Relaxed structures: Cd2HgZnSe3S

Biaxial strain was applied to Cd2HgZnSe3S in the (001) plane. Positive strain is tensile. Indices refer to the conventional cell of the ordered crystal (Pmm2). The atoms and the rest of the lattice relaxed, so that the only stress is the imposed one.

Cd2HgZnSe3S (Pmm2), relaxed in LDA (VASP):
{"group": "Pmm2", "cell": {"a": 4.108, "b": 8.331, "c": 5.868}, "sites": [["Cd", "2h", 0.5, 0.2313, 0.508], ["Hg", "1b", 0, 0.5, 0.0112], ["S", "1c", 0.5, 0, 0.7829], ["Se", "1d", 0.5, 0.5, 0.7326], ["Se", "2g", 0, 0.2292, 0.2371], ["Zn", "1a", 0, 0, 0.9831]]}

Cd2HgZnSe3S (Pmm2), relaxed in SCAN+rVV10 (VASP):
{"group": "Pmm2", "cell": {"a": 4.141, "b": 8.424, "c": 5.94}, "sites": [["Cd", "2h", 0.5, 0.2311, 0.5082], ["Hg", "1b", 0, 0.5, 0.0121], ["S", "1c", 0.5, 0, 0.7833], ["Se", "1d", 0.5, 0.5, 0.7333], ["Se", "2g", 0, 0.2294, 0.2356], ["Zn", "1a", 0, 0, 0.9837]]}

Cd2HgZnSe3S (Pmm2), -2.4% biaxial strain in the (001) plane, relaxed in HSE06 (our DFT code):
{"group": "Pmm2", "cell": {"a": 4.093, "b": 8.279, "c": 6.164}, "sites": [["Cd", "2h", 0.5, 0.2332, 0.507], ["Hg", "1b", 0, 0.5, 0.0118], ["S", "1c", 0.5, 0, 0.7784], ["Se", "1d", 0.5, 0.5, 0.7375], ["Se", "2g", 0, 0.23, 0.2377], ["Zn", "1a", 0, 0, 0.9829]]}

Cd2HgZnSe3S (Pmm2), -2.4% biaxial strain in the (001) plane, relaxed in PBEsol (our DFT code):
{"group": "Pmm2", "cell": {"a": 4.047, "b": 8.203, "c": 6.109}, "sites": [["Cd", "2h", 0.5, 0.2318, 0.5075], ["Hg", "1b", 0, 0.5, 0.0127], ["S", "1c", 0.5, 0, 0.7807], ["Se", "1d", 0.5, 0.5, 0.7353], ["Se", "2g", 0, 0.2286, 0.2372], ["Zn", "1a", 0, 0, 0.9819]]}

Cd2HgZnSe3S (Pmm2), -2.4% biaxial strain in the (001) plane, relaxed in r2SCAN (our DFT code):
{"group": "Pmm2", "cell": {"a": 4.074, "b": 8.28, "c": 6.154}, "sites": [["Cd", "2h", 0.5, 0.2322, 0.5076], ["Hg", "1b", 0, 0.5, 0.0138], ["S", "1c", 0.5, 0, 0.7807], ["Se", "1d", 0.5, 0.5, 0.7348], ["Se", "2g", 0, 0.2282, 0.2366], ["Zn", "1a", 0, 0, 0.9824]]}

Cd2HgZnSe3S (Pmm2), -2.4% biaxial strain in the (001) plane, relaxed in LDA (VASP):
{"group": "Pmm2", "cell": {"a": 4.009, "b": 8.131, "c": 6.063}, "sites": [["Cd", "2h", 0.5, 0.2313, 0.5076], ["Hg", "1b", 0, 0.5, 0.0129], ["S", "1c", 0.5, 0, 0.7817], ["Se", "1d", 0.5, 0.5, 0.7342], ["Se", "2g", 0, 0.2279, 0.2372], ["Zn", "1a", 0, 0, 0.9816]]}

Cd2HgZnSe3S (Pmm2), -1.2% biaxial strain in the (001) plane, relaxed in HSE06 (our DFT code):
{"group": "Pmm2", "cell": {"a": 4.143, "b": 8.381, "c": 6.072}, "sites": [["Cd", "2h", 0.5, 0.2331, 0.5072], ["Hg", "1b", 0, 0.5, 0.0108], ["S", "1c", 0.5, 0, 0.7789], ["Se", "1d", 0.5, 0.5, 0.7368], ["Se", "2g", 0, 0.2306, 0.2377], ["Zn", "1a", 0, 0, 0.9837]]}

Cd2HgZnSe3S (Pmm2), -1.2% biaxial strain in the (001) plane, relaxed in PBEsol (our DFT code):
{"group": "Pmm2", "cell": {"a": 4.096, "b": 8.304, "c": 6.014}, "sites": [["Cd", "2h", 0.5, 0.2317, 0.5078], ["Hg", "1b", 0, 0.5, 0.0117], ["S", "1c", 0.5, 0, 0.7812], ["Se", "1d", 0.5, 0.5, 0.7345], ["Se", "2g", 0, 0.2292, 0.2372], ["Zn", "1a", 0, 0, 0.9827]]}

Cd2HgZnSe3S (Pmm2), -1.2% biaxial strain in the (001) plane, relaxed in r2SCAN (our DFT code):
{"group": "Pmm2", "cell": {"a": 4.124, "b": 8.381, "c": 6.058}, "sites": [["Cd", "2h", 0.5, 0.2321, 0.5078], ["Hg", "1b", 0, 0.5, 0.013], ["S", "1c", 0.5, 0, 0.7812], ["Se", "1d", 0.5, 0.5, 0.734], ["Se", "2g", 0, 0.2287, 0.2365], ["Zn", "1a", 0, 0, 0.9831]]}

Cd2HgZnSe3S (Pmm2), -1.2% biaxial strain in the (001) plane, relaxed in LDA (VASP):
{"group": "Pmm2", "cell": {"a": 4.059, "b": 8.231, "c": 5.966}, "sites": [["Cd", "2h", 0.5, 0.2313, 0.5078], ["Hg", "1b", 0, 0.5, 0.0122], ["S", "1c", 0.5, 0, 0.7822], ["Se", "1d", 0.5, 0.5, 0.7335], ["Se", "2g", 0, 0.2285, 0.2371], ["Zn", "1a", 0, 0, 0.9823]]}

Cd2HgZnSe3S (Pmm2), -1.2% biaxial strain in the (001) plane, relaxed in SCAN+rVV10 (VASP):
{"group": "Pmm2", "cell": {"a": 4.09, "b": 8.321, "c": 6.033}, "sites": [["Cd", "2h", 0.5, 0.2326, 0.5073], ["Hg", "1b", 0, 0.5, 0.0141], ["S", "1c", 0.5, 0, 0.7817], ["Se", "1d", 0.5, 0.5, 0.7351], ["Se", "2g", 0, 0.2289, 0.2355], ["Zn", "1a", 0, 0, 0.9835]]}

Cd2HgZnSe3S (Pmm2), +1.2% biaxial strain in the (001) plane, relaxed in HSE06 (our DFT code):
{"group": "Pmm2", "cell": {"a": 4.244, "b": 8.584, "c": 5.881}, "sites": [["Cd", "2h", 0.5, 0.2327, 0.5076], ["Hg", "1b", 0, 0.5, 0.0082], ["S", "1c", 0.5, 0, 0.7801], ["Se", "1d", 0.5, 0.5, 0.7354], ["Se", "2g", 0, 0.2317, 0.2377], ["Zn", "1a", 0, 0, 0.9857]]}

Cd2HgZnSe3S (Pmm2), +1.2% biaxial strain in the (001) plane, relaxed in PBEsol (our DFT code):
{"group": "Pmm2", "cell": {"a": 4.196, "b": 8.506, "c": 5.816}, "sites": [["Cd", "2h", 0.5, 0.2314, 0.5082], ["Hg", "1b", 0, 0.5, 0.0089], ["S", "1c", 0.5, 0, 0.7828], ["Se", "1d", 0.5, 0.5, 0.7325], ["Se", "2g", 0, 0.2305, 0.2372], ["Zn", "1a", 0, 0, 0.9848]]}

Cd2HgZnSe3S (Pmm2), +1.2% biaxial strain in the (001) plane, relaxed in r2SCAN (our DFT code):
{"group": "Pmm2", "cell": {"a": 4.225, "b": 8.585, "c": 5.859}, "sites": [["Cd", "2h", 0.5, 0.2318, 0.5084], ["Hg", "1b", 0, 0.5, 0.0104], ["S", "1c", 0.5, 0, 0.7826], ["Se", "1d", 0.5, 0.5, 0.7322], ["Se", "2g", 0, 0.2298, 0.2365], ["Zn", "1a", 0, 0, 0.985]]}

Cd2HgZnSe3S (Pmm2), +1.2% biaxial strain in the (001) plane, relaxed in LDA (VASP):
{"group": "Pmm2", "cell": {"a": 4.157, "b": 8.431, "c": 5.768}, "sites": [["Cd", "2h", 0.5, 0.2311, 0.5083], ["Hg", "1b", 0, 0.5, 0.0098], ["S", "1c", 0.5, 0, 0.7837], ["Se", "1d", 0.5, 0.5, 0.7316], ["Se", "2g", 0, 0.2298, 0.2371], ["Zn", "1a", 0, 0, 0.9842]]}

Cd2HgZnSe3S (Pmm2), +1.2% biaxial strain in the (001) plane, relaxed in SCAN+rVV10 (VASP):
{"group": "Pmm2", "cell": {"a": 4.19, "b": 8.523, "c": 5.837}, "sites": [["Cd", "2h", 0.5, 0.2305, 0.5084], ["Hg", "1b", 0, 0.5, 0.0088], ["S", "1c", 0.5, 0, 0.7848], ["Se", "1d", 0.5, 0.5, 0.7313], ["Se", "2g", 0, 0.2305, 0.2357], ["Zn", "1a", 0, 0, 0.9871]]}

Cd2HgZnSe3S (Pmm2), +2.4% biaxial strain in the (001) plane, relaxed in HSE06 (our DFT code):
{"group": "Pmm2", "cell": {"a": 4.294, "b": 8.686, "c": 5.782}, "sites": [["Cd", "2h", 0.5, 0.2324, 0.5078], ["Hg", "1b", 0, 0.5, 0.0064], ["S", "1c", 0.5, 0, 0.781], ["Se", "1d", 0.5, 0.5, 0.7345], ["Se", "2g", 0, 0.2322, 0.2378], ["Zn", "1a", 0, 0, 0.987]]}

Cd2HgZnSe3S (Pmm2), +2.4% biaxial strain in the (001) plane, relaxed in PBEsol (our DFT code):
{"group": "Pmm2", "cell": {"a": 4.246, "b": 8.607, "c": 5.714}, "sites": [["Cd", "2h", 0.5, 0.2311, 0.5085], ["Hg", "1b", 0, 0.5, 0.0071], ["S", "1c", 0.5, 0, 0.7839], ["Se", "1d", 0.5, 0.5, 0.7314], ["Se", "2g", 0, 0.2312, 0.2373], ["Zn", "1a", 0, 0, 0.9862]]}

Cd2HgZnSe3S (Pmm2), +2.4% biaxial strain in the (001) plane, relaxed in r2SCAN (our DFT code):
{"group": "Pmm2", "cell": {"a": 4.275, "b": 8.687, "c": 5.756}, "sites": [["Cd", "2h", 0.5, 0.2315, 0.5086], ["Hg", "1b", 0, 0.5, 0.0086], ["S", "1c", 0.5, 0, 0.7836], ["Se", "1d", 0.5, 0.5, 0.7311], ["Se", "2g", 0, 0.2304, 0.2366], ["Zn", "1a", 0, 0, 0.9863]]}

Cd2HgZnSe3S (Pmm2), +2.4% biaxial strain in the (001) plane, relaxed in LDA (VASP):
{"group": "Pmm2", "cell": {"a": 4.206, "b": 8.531, "c": 5.665}, "sites": [["Cd", "2h", 0.5, 0.231, 0.5086], ["Hg", "1b", 0, 0.5, 0.0081], ["S", "1c", 0.5, 0, 0.7847], ["Se", "1d", 0.5, 0.5, 0.7304], ["Se", "2g", 0, 0.2305, 0.2371], ["Zn", "1a", 0, 0, 0.9854]]}

Cd2HgZnSe3S (Pmm2), +2.4% biaxial strain in the (001) plane, relaxed in SCAN+rVV10 (VASP):
{"group": "Pmm2", "cell": {"a": 4.239, "b": 8.624, "c": 5.728}, "sites": [["Cd", "2h", 0.5, 0.231, 0.508], ["Hg", "1b", 0, 0.5, 0.0094], ["S", "1c", 0.5, 0, 0.7854], ["Se", "1d", 0.5, 0.5, 0.7316], ["Se", "2g", 0, 0.2305, 0.2357], ["Zn", "1a", 0, 0, 0.9862]]}

Cd2HgZnSe3S (Pmm2), +2.4% biaxial strain in the (001) plane, other dimensions held, relaxed in HSE06 (our DFT code):
{"group": "Pmm2", "cell": {"a": 4.294, "b": 8.686, "c": 5.977}, "sites": [["Cd", "2h", 0.5, 0.2327, 0.5073], ["Hg", "1b", 0, 0.5, 0.0056], ["S", "1c", 0.5, 0, 0.7791], ["Se", "1d", 0.5, 0.5, 0.7361], ["Se", "2g", 0, 0.2323, 0.2382], ["Zn", "1a", 0, 0, 0.9882]]}

Cd2HgZnSe3S (Pmm2), +2.4% biaxial strain in the (001) plane, other dimensions held, relaxed in PBEsol (our DFT code):
{"group": "Pmm2", "cell": {"a": 4.246, "b": 8.607, "c": 5.916}, "sites": [["Cd", "2h", 0.5, 0.2314, 0.5079], ["Hg", "1b", 0, 0.5, 0.0062], ["S", "1c", 0.5, 0, 0.7817], ["Se", "1d", 0.5, 0.5, 0.7334], ["Se", "2g", 0, 0.2312, 0.2377], ["Zn", "1a", 0, 0, 0.9874]]}

Cd2HgZnSe3S (Pmm2), +2.4% biaxial strain in the (001) plane, other dimensions held, relaxed in r2SCAN (our DFT code):
{"group": "Pmm2", "cell": {"a": 4.275, "b": 8.687, "c": 5.96}, "sites": [["Cd", "2h", 0.5, 0.2316, 0.508], ["Hg", "1b", 0, 0.5, 0.0073], ["S", "1c", 0.5, 0, 0.7818], ["Se", "1d", 0.5, 0.5, 0.7328], ["Se", "2g", 0, 0.2304, 0.2371], ["Zn", "1a", 0, 0, 0.9879]]}

Cd2HgZnSe3S (Pmm2), +2.4% biaxial strain in the (001) plane, other dimensions held, relaxed in LDA (VASP):
{"group": "Pmm2", "cell": {"a": 4.206, "b": 8.531, "c": 5.868}, "sites": [["Cd", "2h", 0.5, 0.2313, 0.5079], ["Hg", "1b", 0, 0.5, 0.0072], ["S", "1c", 0.5, 0, 0.7825], ["Se", "1d", 0.5, 0.5, 0.7326], ["Se", "2g", 0, 0.2306, 0.2376], ["Zn", "1a", 0, 0, 0.9868]]}
